Computed properties of SrNiPtGe (P2/m)

SrNiPtGe was modelled from SrNi2Ge (R-3m) by making a 1 + 1 superlattice of Ni and Pt (11-20) planes (on the ordered crystal's own axes).

Method
The geometry is from r2SCAN (VASP, 500 eV cutoff) under symmetry constraints. Single-point runs followed with the hybrid HSE06 (VASP). Values from PBEsol (GPAW) and the machine-learned potential PET-OMat-S follow a separate relaxation.

Computing times, on virtual CPUs of a shared Intel Xeon server
Method | k-points | One run
r2SCAN (VASP) | 9×7×6 | not given
r2SCAN (GPAW) | 9×7×6 | 7.4 min on 8 CPUs
PBEsol (GPAW) | 9×7×6 | 2.5 min on 8 CPUs
TPSS (VASP) | 9×7×6 | not given
HSE06 (VASP) | 8×6×6 | not given
PET-OMat-S | n/a | 1.3 s on 1 CPU
PBEsol+DMFT (w2dynamics) | 8×6×6 | not given
One run is the wall time to compute the 8-atom cell from scratch, at fixed geometry with those k-points, plus any analysis of its bands, orbitals and charges, which differs between methods. HSE06 (VASP) takes its exact exchange from every second k-point along each axis. DMFT's k-points and times are for primitive cells, which can have fewer atoms, and one run covers its bands and all the iterations of its loop.

The properties listed below are for a state with no moment on Ni. HSE06 tends to make a metal's bands too wide and its moments too large, so a GGA is often nearer to measurement. The density of states is a broadened average over interpolated bands, and can be 20% or more from the value at the Fermi level itself.

Structure
The crystal is monoclinic (P2/m). Its primitive cell in POSCAR format:
SrNiPtGe
1.0
0 0 -4.2105
2.2894 -5.3686 0
-7.3287 -0.0965 0
Pt Ni Ge Sr
2 2 2 2
Direct
0 0.6116 0.2035
0 0.3884 0.7965
0.5 0.1174 0.6798
0.5 0.8826 0.3202
0 0 0.5
0.5 0.5 0
0 0 0
0.5 0.5 0.5

Stability
At 0 K, PET-OMat-S finds no imaginary vibration in a supercell of 32 atoms.

Properties
Property | r2SCAN | HSE06 | PBEsol | PET-OMat-S
Formation energy (eV/atom) | −0.609 | n/a | −0.556 | −0.575
Volume per atom (Å³) | 20.82 | n/a | 20.45 | 21.21
Bulk modulus (GPa) | n/a | n/a | n/a | 73
Density of states within 0.4 eV of E_F (states/eV per atom) | 0.48 | 0.38 | 0.51 | n/a

It has no band gap in r2SCAN, and the states at the Fermi level are mainly Ni d and Pt d. It has none in HSE06 either. Dynamical mean-field theory (PBEsol+DMFT in w2dynamics; U = 8.5 eV and J = 0.93 eV on Ni d) describes the paramagnet at 600 K. Such results depend on U and J. The paramagnet is a Fermi liquid. It has a mass enhancement of 1.2 and no large unscreened d moment.